Relaxed structures: Y3Sc2InN6

The amount of O in Y3Sc2InN6 was varied, by putting it in place of one N atom (site 6 of 6) in cells of 24 and 12 atoms. In each cell the atoms and the lattice relaxed.

O substituting for N (site 6 of 6) in Y3Sc2InN6 (Pmm2), 8.33% O, relaxed in PBEsol (VASP):
24
Lattice="-3.3154 4.7411 0 -3.3154 -4.7411 0 3.3154 0 9.8846" pbc="T T T"
In -3.315 0 0.032
In 0 0 0.032
N -3.315 -2.371 0.123
N -3.315 2.371 0.123
N -4.973 0 1.628
N -1.658 0 1.632
Sc -1.658 -2.372 1.668
Sc -1.658 2.372 1.668
Y -3.312 0 3.234
Y -0.004 0 3.234
N -3.315 -2.371 3.294
N -3.315 2.371 3.294
Sc -1.658 -2.292 4.913
O -4.973 0 4.917
N -1.658 0 4.919
Sc -1.658 2.292 4.913
N 0 -2.371 6.49
N 0 2.371 6.49
Y -3.313 0 6.585
Y -0.003 0 6.585
N -1.658 0 8.231
N 1.658 0 8.236
Y -1.658 -2.371 8.303
Y -1.658 2.371 8.303

O substituting for N (site 6 of 6) in Y3Sc2InN6 (Pmm2), 16.7% O, relaxed in PBEsol (VASP):
12
Lattice="3.3074 0 0 0 4.7374 0 0 0 9.8658" pbc="T T T"
In 0 0 0.031
N 0 2.369 0.123
N 1.654 0 1.639
Sc 1.654 2.369 1.673
Y 0 0 3.22
N 0 2.369 3.296
O 1.654 0 4.909
Sc 1.654 2.369 4.9
N 0 2.369 6.474
Y 0 0 6.582
N 1.654 0 8.205
Y 1.654 2.369 8.276
